Relaxed structures: LuVO4

In LuVO4, one Lu atom in 4 was replaced by Ru or Re. All runs used one cell of 24 atoms, in which the atoms and the lattice relaxed.

Ru substituting for Lu in LuVO4 (C2/c), 1 in 4, spin-polarized, relaxed in HSE06:
24
Lattice="-0.0319 5.5671 -3.424 0.0319 5.5671 3.424 7.0895 0 -0.0446" pbc="T T T"
O 4.773 5.058 -2.887
V 2.635 6.938 -2.585
Lu 6.179 6.95 -2.607
O 0.496 5.058 -2.282
O 2.387 3.285 -1.293
O 5.952 8.786 -1.181
O 2.992 6.153 -1.086
V 0.807 4.055 -0.935
Lu 4.391 4.202 -0.817
V 4.494 9.622 -0.81
O 6.439 3.219 -0.609
O 5.84 6.063 -0.532
O 2.914 8.852 -0.453
O 1.173 4.911 0.406
O 4.088 2.285 0.541
O 0.626 7.838 0.535
V 6.211 7.013 0.817
Ru 2.667 7.439 0.839
O 1.245 2.285 1.138
O 4.707 7.838 1.143
O 4.16 4.911 1.272
O 6.582 6.063 2.166
Lu 0.942 4.202 2.496
O 2.341 6.153 2.764

Ru substituting for Lu in LuVO4 (C2/c), 1 in 4, spin-polarized, relaxed in PBEsol:
24
Lattice="-0.0249 5.4836 -3.3847 0.0249 5.4836 3.3847 7.1071 0 -0.0587" pbc="T T T"
O 4.76 5.021 -2.836
V 2.646 6.82 -2.561
Lu 6.2 6.835 -2.59
O 0.533 5.021 -2.285
O 2.415 3.242 -1.277
O 6.005 8.616 -1.13
O 2.991 6.08 -0.996
V 0.812 3.971 -0.936
Lu 4.405 4.141 -0.813
V 4.506 9.454 -0.8
O 6.42 3.132 -0.665
O 5.854 5.95 -0.55
O 2.902 8.725 -0.46
O 1.155 4.858 0.41
O 0.688 7.716 0.532
O 4.105 2.267 0.557
V 6.225 6.937 0.795
Ru 2.671 7.29 0.824
O 1.238 2.267 1.091
O 4.655 7.716 1.117
O 4.188 4.858 1.238
O 6.596 5.95 2.139
Lu 0.938 4.141 2.461
O 2.351 6.08 2.644

Ru substituting for Lu in LuVO4 (C2/c), 1 in 4, spin-polarized, relaxed in r2SCAN:
24
Lattice="-0.028 5.5176 -3.4154 0.028 5.5176 3.4154 7.1168 0 -0.0528" pbc="T T T"
O 4.779 5.034 -2.872
V 2.648 6.87 -2.581
Lu 6.206 6.881 -2.608
O 0.517 5.034 -2.291
O 2.411 3.254 -1.285
O 5.993 8.695 -1.173
O 3.004 6.093 -1.055
V 0.812 4.012 -0.934
Lu 4.412 4.166 -0.818
V 4.512 9.529 -0.814
O 6.447 3.178 -0.627
O 5.863 5.992 -0.553
O 2.912 8.771 -0.463
O 1.175 4.887 0.418
O 4.112 2.274 0.548
O 0.646 7.777 0.539
V 6.234 6.956 0.808
Ru 2.676 7.348 0.834
O 1.239 2.274 1.12
O 4.705 7.777 1.129
O 4.177 4.887 1.25
O 6.605 5.992 2.168
Lu 0.94 4.166 2.487
O 2.348 6.093 2.723

Re substituting for Lu in LuVO4 (C2/c), 1 in 4, spin-polarized, relaxed in HSE06:
24
Lattice="-0.0244 5.5518 -3.3851 0.0244 5.5518 3.3851 7.1538 0 -0.0567" pbc="T T T"
O 4.782 5.038 -2.822
O 0.547 5.038 -2.299
O 2.419 3.282 -1.251
V 0.815 4.008 -0.964
O 6.046 8.731 -1.042
O 3.023 6.195 -0.881
O 6.461 3.179 -0.75
Lu 4.405 4.184 -0.765
V 4.538 9.559 -0.771
O 5.914 6.076 -0.505
O 2.934 8.834 -0.484
O 1.083 4.908 0.358
O 0.738 7.774 0.543
O 4.204 2.284 0.562
V 2.689 1.391 0.825
Lu 6.266 1.404 0.797
V 6.266 7.059 0.797
Re 2.689 7.325 0.825
O 1.174 2.284 1.089
O 4.64 7.774 1.107
O 4.295 4.908 1.292
O 6.617 6.076 2.098
Lu 0.973 4.184 2.415
O 2.354 6.195 2.531

Re substituting for Lu in LuVO4 (C2/c), 1 in 4, spin-polarized, relaxed in PBEsol (doubtful):
24
Lattice="-0.025 5.4738 -3.385 0.025 5.4738 3.385 7.0962 0 -0.0551" pbc="T T T"
O 4.709 5.028 -2.819
V 2.642 6.791 -2.559
Lu 6.19 6.823 -2.587
O 0.576 5.028 -2.3
O 2.404 3.24 -1.272
O 5.999 8.582 -1.059
V 0.821 3.98 -0.924
O 2.977 6.108 -0.906
Lu 4.397 4.134 -0.806
V 4.489 9.454 -0.81
O 6.406 3.108 -0.73
O 5.845 5.943 -0.547
O 2.905 8.714 -0.461
O 1.131 4.874 0.428
O 0.759 7.651 0.512
O 4.104 2.264 0.572
V 6.215 6.94 0.798
Re 2.667 7.206 0.826
O 1.231 2.264 1.079
O 4.575 7.651 1.139
O 4.204 4.874 1.223
O 6.586 5.943 2.143
Lu 0.938 4.134 2.458
O 2.358 6.108 2.557

Re substituting for Lu in LuVO4 (C2/c), 1 in 4, spin-polarized, relaxed in r2SCAN:
24
Lattice="-0.0155 5.5007 -3.3749 0.0155 5.5007 3.3749 7.1817 0 -0.0756" pbc="T T T"
O 4.792 5.008 -2.827
O 0.571 5.008 -2.292
O 2.454 3.249 -1.242
O 6.089 8.638 -1.034
V 0.831 3.96 -0.946
O 3.038 6.126 -0.881
O 6.472 3.138 -0.786
Lu 4.44 4.149 -0.786
V 4.547 9.461 -0.799
O 5.928 6.001 -0.538
O 2.925 8.75 -0.502
O 1.093 4.892 0.379
O 0.766 7.705 0.538
O 4.233 2.28 0.581
V 2.697 1.388 0.815
Lu 6.288 1.375 0.778
V 6.288 7.003 0.778
Re 2.697 7.232 0.815
O 1.161 2.28 1.05
O 4.628 7.705 1.093
O 4.301 4.892 1.252
O 6.648 6.001 2.093
Lu 0.954 4.149 2.417
O 2.357 6.126 2.512
